Relaxed structures from a DFT study of interstitial Zn in ZrO2 (P21/c)

They can include metastable forms and reference structures, such as a clean host or a free molecule. Learned potentials proposed many of the starting structures, and made any amorphous part.

A periodic cell (O96ZnZr48, charge +2), relaxed in r2SCAN:
145
Lattice="-4.2916 10.4506 -5.2504 -4.2916 -10.4506 -5.2504 -6.8758 0 10.5295" pbc="T T T"
Zr -7.688 0.214 -8.963
O -8.77 -1.336 -7.752
O -6.913 -4.342 -7.05
O -6.935 0.865 -7.019
Zr -10.349 -0.21 -6.768
Zr -8.097 2.422 -6.359
Zr -8.096 -2.821 -6.344
O -6.377 -1.735 -6.058
O -6.31 3.455 -6.105
O -4.54 -9.18 -5.358
O -4.539 -3.943 -5.359
O -4.492 1.277 -5.377
O -4.532 6.505 -5.356
O -9.645 1.268 -5.321
O -9.213 -1.276 -5.13
O -7.364 -3.464 -4.415
O -7.324 1.793 -4.385
O -7.359 7.007 -4.434
Zr -5.402 2.83 -4.261
Zr -5.623 -7.617 -4.148
Zr -10.79 -2.403 -4.137
Zr -5.63 -2.377 -4.141
Zr -5.609 8.076 -4.149
Zr -8.557 5.534 -3.764
Zr -8.527 -5.004 -3.712
Zr -3.407 -4.983 -3.726
Zr -8.599 0.162 -3.711
Zr -3.355 0.216 -3.724
Zr -3.352 5.473 -3.717
O -6.737 4.397 -3.518
O -6.797 -6.087 -3.434
O -11.974 -0.886 -3.423
O -6.832 -0.838 -3.433
O -4.953 1.374 -2.754
Zn -7.668 2.867 -2.798
O -4.961 -9.091 -2.719
O -10.109 -3.879 -2.725
O -4.968 -3.859 -2.732
O -10.17 1.32 -2.665
O -4.957 6.58 -2.726
O -4.471 -6.56 -2.504
O -9.631 -1.341 -2.5
O -4.499 -1.313 -2.509
O -9.509 3.792 -2.5
O -4.456 3.897 -2.536
O -7.785 -4.355 -1.789
O -2.646 -4.348 -1.791
O -12.969 0.846 -1.766
O -2.637 0.87 -1.803
O -7.798 1.003 -1.829
O -7.769 6.095 -1.826
Zr -6.055 -5.438 -1.515
Zr -11.252 -0.253 -1.508
Zr -6.058 -0.194 -1.521
Zr -6.009 5.065 -1.506
Zr -8.971 -2.832 -1.08
Zr -3.813 -2.798 -1.115
Zr -3.802 2.405 -1.102
Zr -8.962 7.615 -1.089
O -7.272 3.464 -0.877
O -7.216 -6.979 -0.801
O -12.39 -1.775 -0.797
O -7.262 -1.69 -0.802
O -2.076 -1.73 -0.821
Zr -9.191 2.326 -0.85
O -12.361 3.441 -0.798
O -2.079 3.493 -0.819
O -7.233 8.706 -0.811
O -10.536 -3.965 -0.091
O -5.395 -3.929 -0.115
O -5.402 1.287 -0.12
O -10.535 6.476 -0.095
O -5.385 6.504 -0.1
O -10.653 1.194 0.005
O -10.034 -6.491 0.132
O -4.883 -6.479 0.134
O -10.055 -1.288 0.133
O -4.914 -1.247 0.109
O -4.934 3.97 0.105
O -10.092 3.936 0.166
O -8.218 -8.713 0.842
O -13.366 -3.464 0.85
O -8.203 -3.486 0.834
O -3.076 1.758 0.824
O -8.211 6.954 0.823
O -8.248 1.715 0.874
O -13.419 1.774 0.887
Zr -6.5 -7.642 1.111
Zr -11.631 -2.401 1.128
Zr -6.486 -2.373 1.108
Zr -6.471 2.823 1.104
Zr -11.71 2.841 1.194
Zr -9.388 -5.011 1.543
Zr -4.241 0.224 1.528
Zr -9.428 0.16 1.607
Zr -9.393 5.444 1.561
O -7.609 -6.084 1.836
O -12.813 -0.856 1.835
O -7.671 -0.881 1.841
O -2.503 -0.853 1.812
O -7.664 4.343 1.797
O -12.832 4.398 1.828
O -10.949 -3.881 2.538
O -5.819 -3.894 2.52
O -5.824 1.347 2.515
O -10.974 6.574 2.537
O -10.977 1.352 2.573
O -5.332 -1.352 2.746
O -5.333 3.877 2.737
O -10.472 -6.569 2.765
O -10.496 -1.351 2.776
O -10.496 3.886 2.761
O -10.492 9.106 2.763
O -8.64 -4.378 3.488
O -8.641 0.838 3.49
O -3.497 0.872 3.459
O -8.643 6.086 3.463
Zr -12.061 5.045 3.74
Zr -6.897 5.011 3.737
Zr -12.053 -5.438 3.756
Zr -6.932 -5.441 3.753
Zr -12.075 -0.218 3.755
Zr -6.893 -0.231 3.754
Zr -9.771 2.399 4.14
Zr -9.838 -8.055 4.178
Zr -9.829 -2.832 4.192
Zr -4.678 2.397 4.16
Zr -9.837 7.617 4.171
O -8.051 3.468 4.432
O -8.089 -1.754 4.453
O -6.244 1.266 5.155
O -10.924 -6.482 5.393
O -10.925 -1.257 5.394
O -5.762 -1.278 5.382
O -10.835 3.997 5.353
O -10.916 9.189 5.393
O -9.085 -3.466 6.106
O -9.082 1.775 6.101
Zr -7.341 -2.395 6.373
Zr -7.33 2.839 6.377
Zr -5.123 0.214 6.796
O -8.516 -0.861 7.078
O -8.503 4.374 7.079
O -6.688 1.352 7.787
Zr -7.767 -0.208 9.007

A periodic cell (O48ZnZr24, charge +2), relaxed in HSE06:
73
Lattice="6.0144 -5.2253 -5.2696 6.0144 5.2253 -5.2696 3.4302 0 10.5104" pbc="T T T"
O 8.476 0.839 -7.111
Zr 10.2 -0.238 -6.876
O 9.103 -1.804 -6.165
O 10.803 1.207 -5.33
O 6.25 -1.269 -5.187
O 11.452 -1.254 -5.247
O 6.208 3.95 -5.208
O 8.1 -3.449 -4.459
O 8.029 1.789 -4.485
Zr 10.021 -2.418 -4.352
Zr 9.734 2.854 -4.149
Zr 6.865 0.289 -3.837
Zr 12.042 0.194 -3.712
O 8.685 -0.855 -3.573
Zn 7.765 -2.381 -2.861
O 5.332 1.32 -2.812
O 10.465 1.362 -2.756
O 5.273 -3.91 -2.744
O 5.906 -1.438 -2.566
O 10.95 -1.342 -2.592
O 5.794 3.869 -2.591
O 7.626 -4.22 -1.897
O 7.675 0.865 -1.911
O 2.489 0.842 -1.822
O 12.793 0.87 -1.843
Zr 4.198 -0.221 -1.587
Zr 9.414 -0.165 -1.562
Zr 14.526 -0.221 -1.591
Zr 6.526 2.385 -1.193
Zr 6.241 -2.89 -0.908
O 3.067 -1.773 -0.857
O 8.145 -1.759 -0.928
O 8.205 3.516 -0.877
O 4.937 1.258 -0.198
O 10.043 1.279 -0.163
O 10.483 -1.26 0.041
O 5.323 -1.283 0.11
O 7.218 1.747 0.74
O 7.189 -3.501 0.802
O 12.35 1.761 0.772
Zr 8.96 -2.407 1.034
Zr 8.946 2.842 1.054
Zr 0.804 0.156 1.488
Zr 6.067 0.213 1.495
Zr 11.173 0.219 1.47
O 7.765 -0.892 1.749
O 12.905 -0.871 1.737
O 2.563 -0.837 1.792
O 7.759 4.35 1.787
O 9.608 1.347 2.449
O 4.47 1.369 2.436
O 9.626 -3.878 2.453
O 10.084 -1.356 2.681
O 4.898 -1.318 2.718
O 10.092 3.885 2.688
O 6.785 0.863 3.383
Zr 3.358 -0.189 3.691
Zr 8.521 -0.222 3.667
Zr 5.598 -2.805 4.126
Zr 10.752 -2.822 4.084
Zr 5.611 2.389 4.106
Zr 10.752 2.402 4.075
O 7.345 -1.745 4.401
O 7.322 3.478 4.393
O 9.209 -3.959 5.112
O 4.019 1.28 5.086
O 9.174 1.27 5.067
O 4.503 -1.253 5.339
O 6.335 1.736 6.023
Zr 8.061 -2.416 6.294
Zr 8.057 2.819 6.288
Zr 5.173 0.208 6.744
O 6.95 -0.859 7.038

A periodic cell (O48ZnZr24, charge +1, net moment 1 μB), relaxed in HSE06:
73
Lattice="6.0144 -5.2253 -5.2696 6.0144 5.2253 -5.2696 3.4302 0 10.5104" pbc="T T T"
O 8.499 0.875 -7.098
Zr 10.241 -0.2 -6.823
Zr 7.38 -2.844 -6.451
Zr 7.351 2.423 -6.411
O 9.109 -1.75 -6.097
O 10.888 1.245 -5.352
O 11.479 -1.251 -5.209
O 6.228 3.969 -5.169
O 6.33 -1.288 -5.087
O 8.274 -3.586 -4.56
O 8.093 1.789 -4.489
Zr 10.044 -2.412 -4.285
Zr 9.834 2.855 -4.17
Zr 6.88 0.38 -3.79
Zr 12.091 0.236 -3.74
O 8.672 -0.878 -3.521
Zn 7.426 -2.308 -3.382
O 5.35 1.393 -2.796
O 10.501 1.35 -2.758
O 5.211 -3.917 -2.73
O 10.983 -1.333 -2.575
O 5.807 3.896 -2.552
O 5.79 -1.272 -2.515
O 2.542 0.903 -1.896
O 7.701 0.897 -1.896
O 12.843 0.899 -1.854
O 7.635 -4.423 -1.795
Zr 4.227 -0.211 -1.552
Zr 9.422 -0.207 -1.552
Zr 14.564 -0.204 -1.571
Zr 6.543 2.413 -1.16
Zr 6.423 -2.858 -1.048
O 8.203 -1.736 -0.88
O 3.064 -1.719 -0.827
O 8.256 3.47 -0.845
O 4.979 1.278 -0.179
O 10.07 1.266 -0.152
O 5.374 -1.266 0.113
O 10.531 -1.265 0.067
O 7.246 -3.48 0.797
O 7.248 1.749 0.771
O 12.38 1.73 0.763
Zr 8.979 -2.397 1.043
Zr 8.97 2.841 1.071
Zr 6.096 0.206 1.496
Zr 11.191 0.223 1.496
Zr 0.871 0.189 1.562
O 2.619 -0.883 1.817
O 7.808 -0.875 1.781
O 12.9 -0.883 1.789
O 7.795 4.359 1.797
O 9.652 -3.875 2.457
O 4.522 1.352 2.46
O 9.632 1.355 2.471
O 4.968 -1.339 2.723
O 10.109 -1.346 2.719
O 10.117 3.899 2.711
O 6.832 0.873 3.398
Zr 3.388 -0.215 3.702
Zr 8.54 -0.215 3.69
Zr 5.622 -2.823 4.133
Zr 5.64 2.391 4.115
O 7.387 -1.737 4.432
O 7.343 3.512 4.409
O 9.269 -3.935 5.119
O 4.058 1.277 5.092
O 9.205 1.277 5.089
O 4.538 -1.266 5.349
O 6.381 1.735 6.005
Zr 8.055 -2.411 6.338
Zr 8.072 2.87 6.314
Zr 5.199 0.221 6.733
O 6.917 -0.878 7.05

A periodic cell (O48ZnZr24), relaxed in HSE06:
73
Lattice="6.0144 -5.2253 -5.2696 6.0144 5.2253 -5.2696 3.4302 0 10.5104" pbc="T T T"
O 8.466 0.861 -7.075
Zr 10.239 -0.194 -6.803
Zr 7.384 -2.848 -6.464
Zr 7.34 2.423 -6.392
O 9.106 -1.754 -6.104
O 10.883 1.252 -5.343
O 11.482 -1.252 -5.209
O 6.221 3.994 -5.165
O 6.335 -1.255 -5.117
O 8.37 -3.659 -4.657
O 8.085 1.784 -4.469
Zr 10.039 -2.423 -4.296
Zr 9.832 2.855 -4.159
Zr 12.097 0.254 -3.758
Zr 6.867 0.365 -3.773
Zr 6.889 -4.954 -3.662
Zn 7.432 -2.377 -3.452
O 8.661 -0.909 -3.525
O 10.503 1.346 -2.753
O 5.351 1.422 -2.797
O 5.104 -3.941 -2.688
O 10.987 -1.334 -2.579
O 5.722 -1.187 -2.48
O 5.803 3.906 -2.545
O 2.539 0.926 -1.95
O 7.705 0.889 -1.893
O 12.852 0.905 -1.866
O 7.605 -4.5 -1.712
Zr 9.429 -0.215 -1.56
Zr 14.575 -0.196 -1.572
Zr 4.198 -0.2 -1.53
Zr 6.546 2.418 -1.171
Zr 6.42 -2.843 -1.12
O 8.206 -1.734 -0.884
O 3.043 -1.715 -0.807
O 8.277 3.433 -0.847
O 5.011 1.28 -0.185
O 10.08 1.26 -0.149
O 5.362 -1.266 0.126
O 10.533 -1.264 0.062
O 7.236 -3.46 0.785
O 7.252 1.749 0.78
O 12.401 1.721 0.769
Zr 8.97 -2.399 1.032
Zr 8.972 2.837 1.075
Zr 6.096 0.2 1.495
Zr 11.2 0.231 1.501
O 2.624 -0.877 1.836
O 7.808 -0.874 1.783
O 12.887 -0.894 1.796
O 7.801 4.366 1.783
O 9.645 -3.88 2.441
O 4.523 1.347 2.459
O 9.626 1.357 2.474
O 10.105 -1.351 2.708
O 4.981 -1.348 2.734
O 10.116 3.897 2.715
O 6.832 0.871 3.4
Zr 3.384 -0.229 3.708
Zr 8.547 -0.219 3.697
Zr 5.647 2.395 4.111
Zr 5.646 -2.825 4.153
O 7.399 -1.733 4.446
O 7.343 3.523 4.399
O 9.27 -3.918 5.1
O 4.062 1.279 5.083
O 9.195 1.287 5.096
O 4.538 -1.27 5.35
O 6.39 1.741 5.989
Zr 8.086 2.893 6.317
Zr 8.124 -2.416 6.376
Zr 5.214 0.22 6.715
O 6.9 -0.89 7.05

A periodic cell (O48ZnZr24, charge +2), relaxed in DD-RSH-CAM:
73
Lattice="6.0144 -5.2253 -5.2696 6.0144 5.2253 -5.2696 3.4302 0 10.5104" pbc="T T T"
O 8.5 0.875 -7.144
Zr 10.2 -0.238 -6.881
Zr 7.327 -2.824 -6.421
O 9.086 -1.77 -6.136
O 10.818 1.214 -5.339
O 6.233 -1.272 -5.173
O 11.437 -1.265 -5.236
O 6.189 3.949 -5.194
O 8.097 -3.459 -4.468
O 8.049 1.761 -4.517
Zr 10.012 -2.416 -4.35
Zr 9.726 2.856 -4.144
Zr 6.875 0.287 -3.839
Zr 12.043 0.193 -3.711
O 8.67 -0.881 -3.547
Zn 7.752 -2.394 -2.862
O 5.284 -3.919 -2.756
O 5.351 1.317 -2.829
O 10.479 1.36 -2.762
O 5.894 -1.443 -2.551
O 10.944 -1.335 -2.583
O 5.78 3.87 -2.585
O 7.634 -4.192 -1.918
O 2.514 0.876 -1.852
O 7.696 0.9 -1.939
O 12.813 0.899 -1.875
Zr 4.198 -0.225 -1.589
Zr 9.409 -0.172 -1.567
Zr 14.52 -0.225 -1.59
Zr 6.535 2.386 -1.194
Zr 6.246 -2.887 -0.903
O 8.139 -1.741 -0.913
O 3.042 -1.73 -0.821
O 8.188 3.545 -0.846
O 4.945 1.268 -0.208
O 10.059 1.279 -0.178
O 5.312 -1.293 0.123
O 10.467 -1.258 0.054
O 7.24 1.715 0.709
O 12.373 1.729 0.739
O 7.204 -3.531 0.775
Zr 8.955 -2.403 1.029
Zr 8.94 2.843 1.055
Zr 0.804 0.16 1.49
Zr 6.074 0.216 1.495
Zr 11.179 0.224 1.469
O 2.539 -0.867 1.825
O 7.746 -0.921 1.777
O 12.883 -0.905 1.768
O 7.74 4.318 1.818
O 9.645 -3.878 2.439
O 9.626 1.346 2.436
O 4.49 1.366 2.421
O 10.068 -1.353 2.694
O 4.877 -1.314 2.735
O 10.076 3.888 2.702
O 6.808 0.892 3.352
Zr 3.35 -0.187 3.695
Zr 8.517 -0.227 3.67
Zr 5.604 -2.808 4.125
Zr 5.614 2.387 4.099
Zr 10.76 2.402 4.072
O 7.324 -1.714 4.432
O 7.302 3.506 4.423
O 9.222 -3.962 5.098
O 4.036 1.283 5.071
O 9.196 1.271 5.056
O 4.487 -1.256 5.354
O 6.357 1.702 5.987
Zr 8.061 -2.414 6.297
Zr 8.049 2.821 6.288
Zr 5.179 0.211 6.743
O 6.93 -0.892 7.069

A periodic cell (O48ZnZr24, charge +1, net moment 1 μB), relaxed in DD-RSH-CAM:
73
Lattice="6.0144 -5.2253 -5.2696 6.0144 5.2253 -5.2696 3.4302 0 10.5104" pbc="T T T"
O 8.523 0.907 -7.136
Zr 10.241 -0.198 -6.825
Zr 7.386 -2.843 -6.446
Zr 7.359 2.418 -6.417
O 9.098 -1.726 -6.075
O 10.903 1.247 -5.362
O 11.468 -1.263 -5.198
O 6.209 3.963 -5.159
O 6.315 -1.296 -5.06
O 8.253 -3.569 -4.55
O 8.111 1.766 -4.522
Zr 10.036 -2.408 -4.283
Zr 9.829 2.853 -4.167
Zr 6.89 0.384 -3.799
Zr 12.093 0.236 -3.741
O 8.666 -0.888 -3.501
Zn 7.409 -2.295 -3.388
O 10.521 1.35 -2.767
O 5.371 1.396 -2.814
O 5.221 -3.93 -2.744
O 10.972 -1.333 -2.565
O 5.775 -1.273 -2.502
O 5.797 3.901 -2.545
O 2.562 0.932 -1.917
O 7.72 0.933 -1.927
O 12.863 0.927 -1.885
O 7.654 -4.402 -1.827
Zr 9.417 -0.21 -1.557
Zr 14.557 -0.208 -1.568
Zr 4.226 -0.216 -1.55
Zr 6.549 2.414 -1.162
Zr 6.428 -2.858 -1.042
O 8.19 -1.708 -0.854
O 3.046 -1.688 -0.799
O 8.235 3.5 -0.814
O 4.983 1.289 -0.186
O 10.088 1.266 -0.17
O 5.359 -1.268 0.129
O 10.514 -1.266 0.078
O 7.271 1.712 0.736
O 12.399 1.702 0.732
O 7.269 -3.516 0.77
Zr 8.974 -2.395 1.043
Zr 8.964 2.841 1.072
Zr 6.102 0.208 1.496
Zr 11.196 0.224 1.491
Zr 0.871 0.182 1.56
O 2.603 -0.911 1.84
O 7.787 -0.907 1.812
O 12.881 -0.913 1.816
O 7.774 4.325 1.829
O 9.674 -3.877 2.446
O 4.544 1.351 2.444
O 9.649 1.35 2.454
O 4.949 -1.337 2.738
O 10.095 -1.343 2.735
O 10.099 3.899 2.726
O 6.855 0.901 3.368
Zr 3.38 -0.216 3.706
Zr 8.537 -0.221 3.693
Zr 5.627 -2.826 4.128
Zr 5.645 2.386 4.112
O 7.322 3.539 4.44
O 7.367 -1.706 4.462
O 9.283 -3.94 5.107
O 4.077 1.278 5.08
O 9.228 1.277 5.076
O 4.522 -1.271 5.363
O 6.402 1.702 5.976
Zr 8.045 -2.408 6.338
Zr 8.063 2.874 6.317
Zr 5.203 0.222 6.731
O 6.89 -0.913 7.085

A periodic cell (O48ZnZr24), relaxed in DD-RSH-CAM:
73
Lattice="6.0144 -5.2253 -5.2696 6.0144 5.2253 -5.2696 3.4302 0 10.5104" pbc="T T T"
O 8.486 0.892 -7.111
Zr 10.236 -0.197 -6.802
Zr 7.392 -2.849 -6.464
Zr 7.347 2.423 -6.401
O 9.086 -1.727 -6.072
O 10.901 1.256 -5.353
O 11.472 -1.261 -5.197
O 6.198 3.992 -5.156
O 6.318 -1.25 -5.097
O 8.354 -3.641 -4.646
O 8.103 1.766 -4.505
Zr 10.036 -2.419 -4.295
Zr 9.828 2.858 -4.154
Zr 12.098 0.253 -3.754
Zr 6.877 0.375 -3.786
Zr 6.891 -4.956 -3.658
Zn 7.417 -2.35 -3.468
O 8.657 -0.913 -3.507
O 10.521 1.345 -2.763
O 5.376 1.423 -2.817
O 5.104 -3.96 -2.694
O 10.973 -1.334 -2.565
O 5.72 -1.195 -2.469
O 5.787 3.908 -2.535
O 2.566 0.956 -1.97
O 7.721 0.922 -1.924
O 12.872 0.933 -1.894
O 7.619 -4.484 -1.735
Zr 9.423 -0.216 -1.564
Zr 14.568 -0.203 -1.57
Zr 4.198 -0.208 -1.529
Zr 6.55 2.419 -1.173
Zr 6.427 -2.851 -1.116
O 8.19 -1.71 -0.863
O 3.027 -1.686 -0.781
O 8.256 3.462 -0.816
O 5.013 1.29 -0.196
O 10.098 1.26 -0.165
O 5.349 -1.268 0.14
O 10.513 -1.267 0.072
O 7.273 1.711 0.745
O 12.421 1.691 0.741
O 7.257 -3.495 0.76
Zr 8.966 -2.399 1.032
Zr 8.963 2.836 1.078
Zr 6.102 0.203 1.495
Zr 11.203 0.23 1.495
O 7.787 -0.908 1.813
O 12.864 -0.924 1.824
O 7.779 4.334 1.815
O 2.615 -0.9 1.857
O 9.669 -3.884 2.431
O 4.544 1.346 2.442
O 9.64 1.351 2.455
O 10.09 -1.35 2.723
O 4.966 -1.346 2.749
O 10.098 3.897 2.729
O 6.856 0.898 3.37
Zr 3.38 -0.234 3.711
Zr 8.543 -0.226 3.702
Zr 5.652 -2.828 4.149
Zr 5.65 2.387 4.108
O 7.318 3.552 4.431
O 7.379 -1.706 4.474
O 9.284 -3.919 5.087
O 4.08 1.277 5.071
O 9.218 1.294 5.08
O 4.522 -1.277 5.365
O 6.412 1.706 5.959
Zr 8.078 2.898 6.319
Zr 8.12 -2.414 6.374
Zr 5.222 0.221 6.715
O 6.878 -0.925 7.088
